Crystal record: PrCoNi3C (P6/mmm)

The starting structure is that of NdFeCo3B (P6/mmm), with Nd replaced by Pr, Co replaced by Ni, Fe replaced by Co, and B replaced by C.

Method
VASP relaxed the atoms and the lattice in PBE, with PBE PAW potentials (C, Co, Ni_pv, Pr_3), a 520 eV cutoff, Gaussian smearing of 0.1 eV and 6×6×2 k-points along the computed cell's own vectors. The spins are collinear and spin–orbit coupling is left out, so no moment has an orbital part. An atom's moment is the part within a sphere round it, so the atoms' moments needn't add up to the cell's. In a test, such moments on V to Ni lay typically 0.2 to 0.4 μB from measured ordered moments. In a test, a search of spin orders like the one below ended with antiparallel spins for three in four known antiferromagnets, and with parallel ones for seven in eight ferromagnets.

Computing times, on virtual CPUs of a shared Intel Xeon server
Method | k-points | Work | Runs | Total CPU time
PBE (VASP) | 6×6×2 | 1 cell of 24 atoms, relaxed | 7 | 5.1 h
A total includes any relaxation, mostly from another method's geometry, and further runs for band edges, spin states, other properties or references, whose cells and meshes can differ.

A machine-learned potential finds that the relaxed structure, once disturbed, distorts and gains about 7 meV per atom or more. The 4f electrons of Pr are frozen in the core, as in Pr³⁺, so no computed moment includes theirs. By Hund's rules the free ion has 3.2 μB, from spin and orbit together, and a crystal's field can lower that. The PBE formation energy is against the pure elements, each relaxed by the same method, and has no fitted corrections. In a test on known compounds, such values lay typically 0.05 eV per atom from measured enthalpies, and over 0.18 in one case of ten. It doesn't show whether the crystal is stable against other compounds.

Structure
The crystal is hexagonal (P6/mmm). Its 24-atom cell in fractional coordinates:
a, b, c = 5.117, 5.117, 13.618 Å; α, β, γ = 90°, 90°, 120°
C 0.3333 0.6667 0.25
C 0.6667 0.3333 0.25
C 0.3333 0.6667 0.75
C 0.6667 0.3333 0.75
Co 0.3333 0.6667 0
Co 0.6667 0.3333 0
Co 0.3333 0.6667 0.5
Co 0.6667 0.3333 0.5
Ni 0.5 0 0.3467
Ni 0 0.5 0.3467
Ni 0.5 0.5 0.3467
Ni 0.5 0 0.1533
Ni 0 0.5 0.1533
Ni 0.5 0.5 0.1533
Ni 0.5 0 0.8467
Ni 0 0.5 0.8467
Ni 0.5 0.5 0.8467
Ni 0.5 0 0.6533
Ni 0 0.5 0.6533
Ni 0.5 0.5 0.6533
Pr 0 0 0
Pr 0 0 0.25
Pr 0 0 0.5
Pr 0 0 0.75

Spin moments in μB, without the 4f electrons of Pr, in the same order of atoms:
PBE: 0.00 0.00 0.00 0.00 1.47 1.47 −1.47 −1.47 −0.08 −0.08 −0.08 0.08 0.08 0.08 0.08 0.08 0.08 −0.08 −0.08 −0.08 −0.11 0.00 0.11 0.00

Results
Property | Method and value
Net spin moment of the 24-atom cell, without the 4f electrons of Pr | PBE gives 0.00 μB
Formation energy | PBE gives −0.086 eV/atom
Volume | PBE gives 12.87 Å³ per atom

In PBE the state given has antiparallel spins that cancel, and no gap or one of under 0.1 eV. Its spins started with sizes of 2.5 μB on Co. The cell was doubled to hold this order. The crystal was first relaxed from a start with parallel spins, and two other patterns of signs were then tried at that geometry. The lower lay 3 meV per atom of Co below the first state, so it was relaxed in its turn and is the one given. The first had parallel spins, with a net moment of 6.71 μB for this cell. So small a difference leaves the true order open. The relaxation kept the symmetry of the atoms and their starting spins. Any distortions of under 0.02 Å were then averaged out.